Relaxed structures: KMo3S3

Films of KMo3S3 with (0001) faces were cut to different thicknesses. Each has the bulk's composition, and bare surfaces. Indices refer to the conventional cell of the ordered crystal (P63/m). The in-plane lattice was held at the bulk's, and all atoms relaxed.

KMo3S3 (P63/m), relaxed in LDA (GPAW):
{"group": "P6_3/m", "cell": {"a": 8.51, "c": 4.363}, "sites": [["K", "2d", "1/3", "2/3", 0.75], ["Mo", "6h", 0.0329, 0.8403, 0.75], ["S", "6h", 0.0632, 0.704, 0.25]]}

The (0001) surface of KMo3S3 (P63/m), 4.4 Å film, relaxed in LDA (GPAW):
14
Lattice="8.5094 0 0 -4.2547 7.3693 0 0 0 15.1881" pbc="T T F"
S 5.762 0 6.54
S 1.374 2.379 6.54
S -2.881 4.99 6.54
Mo 1.484 0 6.573
Mo -0.742 1.285 6.573
Mo 3.513 6.085 6.573
K 4.255 2.456 7.594
K 0 4.913 7.594
S 2.747 0 8.648
Mo 7.026 0 8.615
Mo 0.742 1.285 8.615
S -1.374 2.379 8.648
S 2.881 4.99 8.648
Mo -3.513 6.084 8.615

The (0001) surface of KMo3S3 (P63/m), 6.6 Å film, relaxed in LDA (GPAW):
21
Lattice="8.5094 0 0 -4.2547 7.3693 0 0 0 17.3762" pbc="T T F"
S 1.193 2.521 6.532
S -2.668 5.076 6.532
S 1.475 7.142 6.532
Mo 1.415 0.104 6.555
Mo 7.712 1.173 6.555
Mo 3.637 6.092 6.555
K 4.255 2.456 6.851
S 2.792 0.262 8.688
Mo 0.669 1.419 8.688
S 6.887 2.287 8.688
S 3.085 4.82 8.688
K 0 4.913 8.688
Mo -3.361 6.081 8.688
Mo 2.692 7.239 8.688
K 4.255 2.456 10.526
Mo 1.415 0.104 10.821
Mo 7.712 1.173 10.821
S 1.193 2.521 10.845
S -2.668 5.076 10.845
Mo 3.637 6.092 10.821
S 1.475 7.142 10.845

The (0001) surface of KMo3S3 (P63/m), 8.8 Å film, relaxed in LDA (GPAW):
28
Lattice="8.5094 0 0 -4.2547 7.3693 0 0 0 19.5643" pbc="T T F"
S 5.745 0 6.486
S 1.382 2.394 6.486
S -2.872 4.975 6.486
Mo 1.45 0 6.576
Mo -0.725 1.255 6.576
Mo 3.53 6.114 6.576
K 4.255 2.456 7.523
K 0 4.913 7.523
S 2.797 0 8.7
Mo 6.957 0 8.656
Mo 0.776 1.345 8.656
S -1.399 2.422 8.7
S 2.856 4.947 8.7
Mo -3.478 6.025 8.656
Mo 1.553 0 10.909
S 5.713 0 10.865
Mo -0.777 1.345 10.909
S 1.398 2.422 10.865
S -2.856 4.947 10.865
Mo 3.478 6.024 10.909
K 4.255 2.456 12.041
K 0 4.913 12.041
Mo 7.06 0 12.988
Mo 0.725 1.256 12.988
Mo -3.53 6.114 12.988
S 2.765 0 13.078
S -1.383 2.394 13.078
S 2.872 4.975 13.078

The (0001) surface of KMo3S3 (P63/m), 10.9 Å film, relaxed in LDA (GPAW):
35
Lattice="8.5094 0 0 -4.2547 7.3693 0 0 0 21.7524" pbc="T T F"
S 1.151 2.531 6.525
S -2.639 5.107 6.525
S 1.488 7.101 6.525
Mo 1.417 0.131 6.567
Mo 7.688 1.162 6.567
Mo 3.66 6.077 6.567
K 4.255 2.456 6.928
K 0 4.913 8.304
S 2.798 0.319 8.715
Mo 0.63 1.416 8.681
S 6.834 2.264 8.715
S 3.132 4.786 8.715
Mo -3.344 6.116 8.681
Mo 2.714 7.207 8.681
Mo 1.509 0.166 10.876
Mo 7.611 1.224 10.876
K 4.255 2.456 10.876
S 1.11 2.604 10.876
S -2.554 5.106 10.876
Mo 3.644 5.979 10.876
S 1.444 7.028 10.876
S 2.798 0.319 13.037
S 6.834 2.264 13.037
S 3.132 4.786 13.037
Mo 0.63 1.416 13.072
Mo -3.344 6.116 13.072
Mo 2.714 7.207 13.072
K 0 4.913 13.448
K 4.255 2.456 14.825
Mo 1.417 0.131 15.186
Mo 7.688 1.162 15.186
S 1.151 2.531 15.227
S -2.639 5.107 15.227
Mo 3.66 6.077 15.186
S 1.488 7.101 15.227
